Relaxed structures: MgScGa

The outermost plane of Sc on both faces of a (110) film of MgScGa was replaced by Y, La or Lu. The film has 12 atoms in its cell. They relaxed, at the in-plane lattice that an earlier step gave it.

A (110) film of MgScGa, about 9 Å thick, relaxed in PBEsol (VASP):
12
Lattice="6.4093 0 0 0 4.532 0 0 0 19.7853" pbc="T T F"
Ga 1.562 0 6.46
Sc 0.093 2.266 6.601
Mg 3.065 2.266 6.648
Ga 4.838 2.266 8.735
Mg 0.035 0 8.78
Sc 3.226 0 8.767
Sc 0.021 2.266 11.018
Mg 3.239 2.266 11.006
Ga 1.633 0 11.05
Mg 6.27 0 13.138
Sc 3.298 0 13.185
Ga 4.767 2.266 13.325

A (110) film of MgScGa, about 9 Å thick, relaxed in BEEF-vdW (VASP):
12
Lattice="6.4093 0 0 0 4.532 0 0 0 19.7853" pbc="T T F"
Ga 1.563 0 6.329
Sc 0.058 2.266 6.497
Mg 3.067 2.266 6.579
Mg 0.06 0 8.74
Sc 3.22 0 8.732
Ga 4.851 2.266 8.715
Mg 3.264 2.266 11.045
Ga 1.646 0 11.07
Sc 0.015 2.266 11.054
Mg 6.272 0 13.206
Sc 3.263 0 13.289
Ga 4.768 2.266 13.456

A (110) film of MgScGa, about 9 Å thick, with Y for the outermost Sc, relaxed in PBEsol (VASP):
12
Lattice="6.4093 0 0 0 4.532 0 0 0 19.9041" pbc="T T F"
Y 6.31 2.266 6.357
Ga 1.624 0 6.455
Mg 2.974 2.266 6.828
Mg 0.117 0 8.79
Sc 3.312 0 8.843
Ga 4.89 2.266 8.819
Ga 1.685 0 11.086
Sc 0.108 2.266 11.061
Mg 3.322 2.266 11.114
Mg 6.178 0 13.076
Ga 4.829 2.266 13.449
Y 3.106 0 13.548

A (110) film of MgScGa, about 9 Å thick, with Y for the outermost Sc, relaxed in BEEF-vdW (VASP):
12
Lattice="6.4093 0 0 0 4.532 0 0 0 19.9041" pbc="T T F"
Ga 1.627 0 6.323
Y 6.256 2.266 6.252
Mg 2.949 2.266 6.796
Mg 0.155 0 8.743
Sc 3.326 0 8.819
Ga 4.915 2.266 8.806
Ga 1.71 0 11.098
Sc 0.121 2.266 11.085
Mg 3.359 2.266 11.161
Mg 6.153 0 13.108
Ga 4.832 2.266 13.581
Y 3.052 0 13.652

A (110) film of MgScGa, about 9 Å thick, with La for the outermost Sc, relaxed in PBEsol (VASP):
12
Lattice="6.4093 0 0 0 4.532 0 0 0 19.9041" pbc="T T F"
La 6.105 2.266 6.101
Ga 1.663 0 6.358
Mg 2.792 2.266 7.084
Mg 0.241 0 8.714
Ga 4.968 2.266 8.829
Sc 3.459 0 8.924
Sc 0.254 2.266 10.98
Ga 1.763 0 11.075
Mg 3.445 2.266 11.19
Mg 5.997 0 12.82
Ga 4.868 2.266 13.546
La 2.901 0 13.803

A (110) film of MgScGa, about 9 Å thick, with La for the outermost Sc, relaxed in BEEF-vdW (VASP):
12
Lattice="6.4093 0 0 0 4.532 0 0 0 19.9041" pbc="T T F"
La 5.928 2.266 5.972
Ga 1.691 0 6.099
Mg 2.558 2.266 7.326
Mg 0.387 0 8.587
Ga 5.047 2.266 8.806
Sc 3.616 0 9.031
Sc 0.411 2.266 10.873
Ga 1.843 0 11.099
Mg 3.592 2.266 11.317
Mg 5.763 0 12.578
Ga 4.896 2.266 13.805
La 2.724 0 13.932

A (110) film of MgScGa, about 9 Å thick, with Lu for the outermost Sc, relaxed in PBEsol (VASP):
12
Lattice="6.4093 0 0 0 4.532 0 0 0 19.9041" pbc="T T F"
Ga 1.61 0 6.483
Lu 6.377 2.266 6.455
Mg 3.023 2.266 6.758
Mg 0.083 0 8.81
Sc 3.271 0 8.831
Ga 4.864 2.266 8.808
Ga 1.659 0 11.096
Sc 0.067 2.266 11.073
Mg 3.287 2.266 11.094
Mg 6.228 0 13.146
Lu 3.173 0 13.449
Ga 4.814 2.266 13.421

A (110) film of MgScGa, about 9 Å thick, with Lu for the outermost Sc, relaxed in BEEF-vdW (VASP):
12
Lattice="6.4093 0 0 0 4.532 0 0 0 19.9041" pbc="T T F"
Lu 6.325 2.266 6.335
Ga 1.616 0 6.356
Mg 3.003 2.266 6.716
Mg 0.118 0 8.762
Sc 3.281 0 8.806
Ga 4.885 2.266 8.792
Ga 1.68 0 11.112
Sc 0.076 2.266 11.099
Mg 3.323 2.266 11.142
Mg 6.208 0 13.188
Ga 4.821 2.266 13.548
Lu 3.12 0 13.569
